Relaxed structures: Ir3Rh

In Ir3Rh, every Rh atom was replaced by Cu or Au. Each began in the structure of Ir3Rh, and the atoms and the lattice relaxed within its symmetry.

Ir3Rh (I4/mmm), relaxed in r2SCAN (VASP):
{"group": "I4/mmm", "cell": {"a": 3.839, "c": 7.682}, "sites": [["Ir", "2b", 0, 0, 0.5], ["Ir", "4d", 0, 0.5, 0.25], ["Rh", "2a", 0, 0, 0]]}

Ir3Rh (I4/mmm), relaxed in rMS-RPBEl (VASP):
{"group": "I4/mmm", "cell": {"a": 3.815, "c": 7.636}, "sites": [["Ir", "2b", 0, 0, 0.5], ["Ir", "4d", 0, 0.5, 0.25], ["Rh", "2a", 0, 0, 0]]}

Ir3Cu (I4/mmm), relaxed in PBEsol (VASP):
{"group": "I4/mmm", "cell": {"a": 3.773, "c": 7.587}, "sites": [["Cu", "2a", 0, 0, 0], ["Ir", "2b", 0, 0, 0.5], ["Ir", "4d", 0, 0.5, 0.25]]}

Ir3Cu (I4/mmm), relaxed in rMS-RPBEl (VASP):
{"group": "I4/mmm", "cell": {"a": 3.769, "c": 7.576}, "sites": [["Cu", "2a", 0, 0, 0], ["Ir", "2b", 0, 0, 0.5], ["Ir", "4d", 0, 0.5, 0.25]]}

Ir3Au (I4/mmm), relaxed in PBEsol (VASP):
{"group": "I4/mmm", "cell": {"a": 3.89, "c": 7.78}, "sites": [["Au", "2a", 0, 0, 0], ["Ir", "2b", 0, 0, 0.5], ["Ir", "4d", 0, 0.5, 0.25]]}

Ir3Au (I4/mmm), relaxed in rMS-RPBEl (VASP):
{"group": "I4/mmm", "cell": {"a": 3.884, "c": 7.769}, "sites": [["Au", "2a", 0, 0, 0], ["Ir", "2b", 0, 0, 0.5], ["Ir", "4d", 0, 0.5, 0.25]]}

Ir3Au (I4/mmm), held on the lattice of Ir3Rh, relaxed in r2SCAN (VASP):
{"group": "I4/mmm", "cell": {"a": 3.839, "c": 7.682}, "sites": [["Au", "2a", 0, 0, 0], ["Ir", "2b", 0, 0, 0.5], ["Ir", "4d", 0, 0.5, 0.25]]}

Ir3Au (I4/mmm), held on the lattice of Ir3Rh, relaxed in PBEsol (VASP):
{"group": "I4/mmm", "cell": {"a": 3.818, "c": 7.641}, "sites": [["Au", "2a", 0, 0, 0], ["Ir", "2b", 0, 0, 0.5], ["Ir", "4d", 0, 0.5, 0.25]]}

Ir3Au (I4/mmm), held on the lattice of Ir3Rh, relaxed in rMS-RPBEl (VASP):
{"group": "I4/mmm", "cell": {"a": 3.815, "c": 7.635}, "sites": [["Au", "2a", 0, 0, 0], ["Ir", "2b", 0, 0, 0.5], ["Ir", "4d", 0, 0.5, 0.25]]}
